Relaxed structures: VFeSb

Hydrostatic pressure was applied to VFeSb. The atoms and the lattice relaxed at each pressure.

VFeSb (F-43m), relaxed in BLYP (Quantum ESPRESSO):
{"group": "F-43m", "cell": {"a": 5.861}, "sites": [["Fe", "4c", 0.25, 0.25, 0.25], ["Sb", "4b", 0, 0, 0.5], ["V", "4a", 0, 0, 0]]}

VFeSb (F-43m), relaxed in LDA (CP2K):
{"group": "F-43m", "cell": {"a": 5.686}, "sites": [["Fe", "4c", 0.25, 0.25, 0.25], ["Sb", "4b", 0, 0, 0.5], ["V", "4a", 0, 0, 0]]}

VFeSb (F-43m), at 2 GPa, relaxed in PBEsol (VASP):
{"group": "F-43m", "cell": {"a": 5.701}, "sites": [["Fe", "4c", 0.25, 0.25, 0.25], ["Sb", "4b", 0, 0, 0.5], ["V", "4a", 0, 0, 0]]}

VFeSb (F-43m), at 2 GPa, relaxed in BLYP (Quantum ESPRESSO):
{"group": "F-43m", "cell": {"a": 5.834}, "sites": [["Fe", "4c", 0.25, 0.25, 0.25], ["Sb", "4b", 0, 0, 0.5], ["V", "4a", 0, 0, 0]]}

VFeSb (F-43m), at 2 GPa, relaxed in r2SCAN (VASP):
{"group": "F-43m", "cell": {"a": 5.732}, "sites": [["Fe", "4c", 0.25, 0.25, 0.25], ["Sb", "4b", 0, 0, 0.5], ["V", "4a", 0, 0, 0]]}

VFeSb (F-43m), at 2 GPa, relaxed in LDA (CP2K):
{"group": "F-43m", "cell": {"a": 5.667}, "sites": [["Fe", "4c", 0.25, 0.25, 0.25], ["Sb", "4b", 0, 0, 0.5], ["V", "4a", 0, 0, 0]]}

VFeSb (F-43m), at 4 GPa, relaxed in PBEsol (VASP):
{"group": "F-43m", "cell": {"a": 5.682}, "sites": [["Fe", "4c", 0.25, 0.25, 0.25], ["Sb", "4b", 0, 0, 0.5], ["V", "4a", 0, 0, 0]]}

VFeSb (F-43m), at 4 GPa, relaxed in BLYP (Quantum ESPRESSO):
{"group": "F-43m", "cell": {"a": 5.81}, "sites": [["Fe", "4c", 0.25, 0.25, 0.25], ["Sb", "4b", 0, 0, 0.5], ["V", "4a", 0, 0, 0]]}

VFeSb (F-43m), at 4 GPa, relaxed in r2SCAN (VASP):
{"group": "F-43m", "cell": {"a": 5.712}, "sites": [["Fe", "4c", 0.25, 0.25, 0.25], ["Sb", "4b", 0, 0, 0.5], ["V", "4a", 0, 0, 0]]}

VFeSb (F-43m), at 4 GPa, relaxed in LDA (CP2K):
{"group": "F-43m", "cell": {"a": 5.648}, "sites": [["Fe", "4c", 0.25, 0.25, 0.25], ["Sb", "4b", 0, 0, 0.5], ["V", "4a", 0, 0, 0]]}

VFeSb (F-43m), at 6 GPa, relaxed in PBEsol (VASP):
{"group": "F-43m", "cell": {"a": 5.663}, "sites": [["Fe", "4c", 0.25, 0.25, 0.25], ["Sb", "4b", 0, 0, 0.5], ["V", "4a", 0, 0, 0]]}

VFeSb (F-43m), at 6 GPa, relaxed in BLYP (Quantum ESPRESSO):
{"group": "F-43m", "cell": {"a": 5.787}, "sites": [["Fe", "4c", 0.25, 0.25, 0.25], ["Sb", "4b", 0, 0, 0.5], ["V", "4a", 0, 0, 0]]}

VFeSb (F-43m), at 6 GPa, relaxed in r2SCAN (VASP):
{"group": "F-43m", "cell": {"a": 5.693}, "sites": [["Fe", "4c", 0.25, 0.25, 0.25], ["Sb", "4b", 0, 0, 0.5], ["V", "4a", 0, 0, 0]]}

VFeSb (F-43m), at 6 GPa, relaxed in LDA (CP2K):
{"group": "F-43m", "cell": {"a": 5.63}, "sites": [["Fe", "4c", 0.25, 0.25, 0.25], ["Sb", "4b", 0, 0, 0.5], ["V", "4a", 0, 0, 0]]}

VFeSb (F-43m), at 8 GPa, relaxed in PBEsol (VASP):
{"group": "F-43m", "cell": {"a": 5.645}, "sites": [["Fe", "4c", 0.25, 0.25, 0.25], ["Sb", "4b", 0, 0, 0.5], ["V", "4a", 0, 0, 0]]}

VFeSb (F-43m), at 8 GPa, relaxed in BLYP (Quantum ESPRESSO):
{"group": "F-43m", "cell": {"a": 5.764}, "sites": [["Fe", "4c", 0.25, 0.25, 0.25], ["Sb", "4b", 0, 0, 0.5], ["V", "4a", 0, 0, 0]]}

VFeSb (F-43m), at 8 GPa, relaxed in r2SCAN (VASP):
{"group": "F-43m", "cell": {"a": 5.674}, "sites": [["Fe", "4c", 0.25, 0.25, 0.25], ["Sb", "4b", 0, 0, 0.5], ["V", "4a", 0, 0, 0]]}

VFeSb (F-43m), at 8 GPa, relaxed in LDA (CP2K):
{"group": "F-43m", "cell": {"a": 5.613}, "sites": [["Fe", "4c", 0.25, 0.25, 0.25], ["Sb", "4b", 0, 0, 0.5], ["V", "4a", 0, 0, 0]]}
